Relaxed structures: Mg2LaPt2

In Mg2LaPt2, a fraction x of the Mg atoms was replaced by Ca. Every composition used one cell of 10 atoms with 4 of these sites, and the atoms and the lattice relaxed.

Mg2LaPt2 (Fmmm), relaxed in r2SCAN (our DFT code):
{"group": "Fmmm", "cell": {"a": 5.82, "b": 5.827, "c": 12.46}, "sites": [["La", "4a", 0, 0, 0], ["Mg", "8f", 0.25, 0.25, 0.25], ["Pt", "8i", 0, 0, 0.3901]]}

Mg2LaPt2 (Fmmm), relaxed in PBEsol (our DFT code):
{"group": "Fmmm", "cell": {"a": 5.759, "b": 5.764, "c": 12.465}, "sites": [["La", "4a", 0, 0, 0], ["Mg", "8f", 0.25, 0.25, 0.25], ["Pt", "8i", 0, 0, 0.3918]]}

Mg2LaPt2 (Fmmm), relaxed in SCAN+rVV10 (VASP):
{"group": "Fmmm", "cell": {"a": 5.791, "b": 5.8, "c": 12.252}, "sites": [["La", "4a", 0, 0, 0], ["Mg", "8f", 0.25, 0.25, 0.25], ["Pt", "8i", 0, 0, 0.3903]]}

CaMg3La2Pt4 (C222), relaxed in PBEsol (our DFT code):
{"group": "C222", "cell": {"a": 5.857, "b": 12.635, "c": 5.853}, "sites": [["Ca", "2d", 0, 0, 0.5], ["La", "4k", 0.25, 0.25, 0.7522], ["Mg", "2a", 0, 0, 0], ["Mg", "2b", 0, 0.5, 0], ["Mg", "2c", 0, 0.5, 0.5], ["Pt", "8l", 0.2389, 0.3561, 0.2408]]}

CaMg3La2Pt4 (C222), relaxed in SCAN+rVV10 (VASP):
{"group": "C222", "cell": {"a": 5.896, "b": 12.467, "c": 5.888}, "sites": [["Ca", "2d", 0, 0, 0.5], ["La", "4k", 0.25, 0.25, 0.7524], ["Mg", "2a", 0, 0, 0], ["Mg", "2b", 0, 0.5, 0], ["Mg", "2c", 0, 0.5, 0.5], ["Pt", "8l", 0.2383, 0.3568, 0.2394]]}

CaMgLaPt2 (F222), relaxed in r2SCAN (our DFT code):
{"group": "F222", "cell": {"a": 6.035, "b": 6.039, "c": 12.839}, "sites": [["Ca", "4c", 0.25, 0.25, 0.25], ["La", "4a", 0, 0, 0], ["Mg", "4d", 0.25, 0.25, 0.75], ["Pt", "8g", 0, 0, 0.3951]]}

CaMgLaPt2 (F222), relaxed in PBEsol (our DFT code):
{"group": "F222", "cell": {"a": 5.955, "b": 5.96, "c": 12.808}, "sites": [["Ca", "4c", 0.25, 0.25, 0.25], ["La", "4a", 0, 0, 0], ["Mg", "4d", 0.25, 0.25, 0.75], ["Pt", "8g", 0, 0, 0.396]]}

CaMgLaPt2 (started in F222), relaxed in SCAN+rVV10 (VASP):
{"group": "I-4m2", "cell": {"a": 4.239, "c": 12.69}, "sites": [["Ca", "2d", 0, 0.5, 0.75], ["La", "2a", 0, 0, 0], ["Mg", "2c", 0, 0.5, 0.25], ["Pt", "4e", 0, 0, 0.3961]]}

Ca3MgLa2Pt4 (C222), relaxed in PBEsol (our DFT code):
{"group": "C222", "cell": {"a": 6.052, "b": 12.916, "c": 6.051}, "sites": [["Ca", "2a", 0, 0, 0], ["Ca", "2b", 0, 0.5, 0], ["Ca", "2d", 0, 0, 0.5], ["La", "4k", 0.25, 0.25, 0.7424], ["Mg", "2c", 0, 0.5, 0.5], ["Pt", "8l", 0.2357, 0.3527, 0.2628]]}

Ca3MgLa2Pt4 (C222), relaxed in SCAN+rVV10 (VASP):
{"group": "C222", "cell": {"a": 6.091, "b": 12.843, "c": 6.083}, "sites": [["Ca", "2a", 0, 0, 0], ["Ca", "2b", 0, 0.5, 0], ["Ca", "2d", 0, 0, 0.5], ["La", "4k", 0.25, 0.25, 0.7412], ["Mg", "2c", 0, 0.5, 0.5], ["Pt", "8l", 0.2355, 0.3522, 0.2639]]}

Ca2LaPt2 (I4/mmm), relaxed in r2SCAN (our DFT code):
{"group": "I4/mmm", "cell": {"a": 4.417, "c": 13.128}, "sites": [["Ca", "4d", 0, 0.5, 0.25], ["La", "2a", 0, 0, 0], ["Pt", "4e", 0, 0, 0.3984]]}

Ca2LaPt2 (started in I4/mmm), relaxed in PBEsol (our DFT code):
{"group": "Fmmm", "cell": {"a": 6.158, "b": 6.158, "c": 13.041}, "sites": [["Ca", "8f", 0.25, 0.25, 0.25], ["La", "4a", 0, 0, 0], ["Pt", "8i", 0, 0, 0.3988]]}

Ca2LaPt2 (started in I4/mmm), relaxed in SCAN+rVV10 (VASP):
{"group": "Fmmm", "cell": {"a": 6.184, "b": 6.192, "c": 13.035}, "sites": [["Ca", "8f", 0.25, 0.25, 0.25], ["La", "4a", 0, 0, 0], ["Pt", "8i", 0, 0, 0.3998]]}
